Computed properties of MgHfZn (I4mm)

The starting structure is a calculated one from the Alexandria database (agm001837361).

Method
Structure relaxed by r2SCAN in our DFT code. Relaxed separately: the hybrid HSE06 (our DFT code).

Computing times, on virtual CPUs of a shared AMD EPYC server
Method | k-points | One run
r2SCAN (our DFT code) | 12×12×12 | 67 s on 1 CPU
OFR2 (VASP) | 12×12×12 | not given
r2SCAN+rVV10 (our DFT code) | 12×12×12 | 35 s on 1 CPU
HSE06 (our DFT code) | 10×10×10 | 39 s on 6 CPUs
One run is the wall time to compute the 3-atom cell from scratch, at fixed geometry with those k-points, plus any analysis of its bands, orbitals and charges, which differs between methods.

The plasma energy is the unscreened one, from the bands' slopes on the Fermi surface, which was sampled on a fine grid of its own, and not on the k-mesh. It is not the plasmon's energy, which is shifted by transitions between bands. Among metals that have been measured, Drude fits to optical data mostly come within 10% of such values for simple and noble metals. They are up to about 40% lower for transition metals and their compounds, and lower still for strongly correlated ones. The mean over directions is a root mean square, and can be far from the value in any one direction: here the values in the basal plane and along c differ by a factor of up to 1.8. Spin-orbit coupling can matter with Hf: in tests on metals with 5d elements, it lowered the plasma energy by 5% typically and 17% at most. The resistivity is only the part that phonons cause in a perfect, ordered crystal, by the Boltzmann equation with harmonic phonons and no thermal expansion. In tests, half of 74 compounds measured 1.1 to 2 times r2SCAN's value, or 1.2 to 2.1 times PBEsol's, in part from their defects. A quarter measured more, carbides often several times as much, and a few about a third less than was computed. Spin-orbit coupling is left out, and can matter with Hf: in tests with Ta, W, Re, Ir and Pt, leaving it out put the resistivity 4 to 36% low. The mean over directions is the inverse of the mean conductivity, and is near a polycrystal's value. HSE06 tends to make a metal's bands too wide and its moments too large, so a GGA is often nearer to measurement.

Structure
The crystal is tetragonal, I4mm (No. 107), with a = 3.067 Å, c = 12.030 Å. Its sites are Mg 2a (0, 0, 0.9991); Zn 2a (0, 0, 0.3462); Hf 2a (0, 0, 0.6945).

Properties
Property | Method and value
Formation energy (eV/atom) | r2SCAN gives −0.075, HSE06 gives −0.042
Volume per atom (Å³) | r2SCAN gives 18.86, HSE06 gives 19.32
Resistivity from phonons at 300 K (mean over directions), in μΩ cm | r2SCAN gives 21.8
Drude plasma energy (mean over directions), in eV | r2SCAN gives 4.43

It has no band gap in r2SCAN, and the states at the Fermi level are mainly Hf d. It has none in HSE06 either.

Stability
At 0 K, r2SCAN finds no imaginary vibration in a supercell of 192 atoms.